Relaxed structures: YInO3

Superlattices of YInO3 and BiInO3 were built with (0001) interfaces. Each has n planes of Y and then n of Bi, and n was varied. Indices refer to the conventional cell of the ordered crystal (P63/mmc). Each stands free: its atoms and lattice relaxed, so the two kinds of layer share one in-plane lattice. The two pure crystals are given unstrained, in the same structure.

YInO3 (P63/mmc), unstable to distortion according to a learned potential, relaxed in r2SCAN (VASP):
{"group": "P6_3/mmc", "cell": {"a": 3.642, "c": 12.35}, "sites": [["In", "2c", "1/3", "2/3", 0.25], ["O", "2b", 0, 0, 0.25], ["O", "4f", "1/3", "2/3", 0.0788], ["Y", "2a", 0, 0, 0]]}

YInO3 (P63/mmc), unstable to distortion according to a learned potential, relaxed in PBEsol (Quantum ESPRESSO):
{"group": "P6_3/mmc", "cell": {"a": 3.632, "c": 12.257}, "sites": [["In", "2c", "1/3", "2/3", 0.25], ["O", "2b", 0, 0, 0.25], ["O", "4f", "1/3", "2/3", 0.0779], ["Y", "2a", 0, 0, 0]]}

YBiIn2O6 (P-3m1), 1 + 1 superlattice, unstable to distortion according to a learned potential, relaxed in r2SCAN (VASP):
{"group": "P-3m1", "cell": {"a": 3.677, "c": 12.578}, "sites": [["Bi", "1a", 0, 0, 0], ["In", "2d", "1/3", "2/3", 0.2576], ["O", "2c", 0, 0, 0.2605], ["O", "2d", "1/3", "2/3", 0.0885], ["O", "2d", "1/3", "2/3", 0.4246], ["Y", "1b", 0, 0, 0.5]]}

YBiIn2O6 (P-3m1), 1 + 1 superlattice, unstable to distortion according to a learned potential, relaxed in PBEsol (Quantum ESPRESSO):
{"group": "P-3m1", "cell": {"a": 3.67, "c": 12.508}, "sites": [["Bi", "1a", 0, 0, 0], ["In", "2d", "1/3", "2/3", 0.2583], ["O", "2c", 0, 0, 0.2622], ["O", "2d", "1/3", "2/3", 0.0886], ["O", "2d", "1/3", "2/3", 0.4259], ["Y", "1b", 0, 0, 0.5]]}

YBiIn2O6 (P-6m2), 2 + 2 superlattice, unstable to distortion according to a learned potential, relaxed in PBEsol (Quantum ESPRESSO):
{"group": "P-6m2", "cell": {"a": 3.669, "c": 25.025}, "sites": [["Bi", "2g", 0, 0, 0.129], ["In", "1c", "1/3", "2/3", 0], ["In", "1d", "1/3", "2/3", 0.5], ["In", "2i", "2/3", "1/3", 0.2581], ["O", "1a", 0, 0, 0], ["O", "1b", 0, 0, 0.5], ["O", "2g", 0, 0, 0.26], ["O", "2h", "1/3", "2/3", 0.0847], ["O", "2h", "1/3", "2/3", 0.4161], ["O", "2i", "2/3", "1/3", 0.1733], ["O", "2i", "2/3", "1/3", 0.3418], ["Y", "2g", 0, 0, 0.3789]]}

BiInO3 (P63/mmc), unstable to distortion according to a learned potential, relaxed in r2SCAN (VASP):
{"group": "P6_3/mmc", "cell": {"a": 3.714, "c": 12.79}, "sites": [["Bi", "2a", 0, 0, 0], ["In", "2c", "1/3", "2/3", 0.25], ["O", "2b", 0, 0, 0.25], ["O", "4f", "1/3", "2/3", 0.0847]]}

BiInO3 (P63/mmc), unstable to distortion according to a learned potential, relaxed in PBEsol (Quantum ESPRESSO):
{"group": "P6_3/mmc", "cell": {"a": 3.712, "c": 12.724}, "sites": [["Bi", "2a", 0, 0, 0], ["In", "2c", "1/3", "2/3", 0.25], ["O", "2b", 0, 0, 0.25], ["O", "4f", "1/3", "2/3", 0.0844]]}
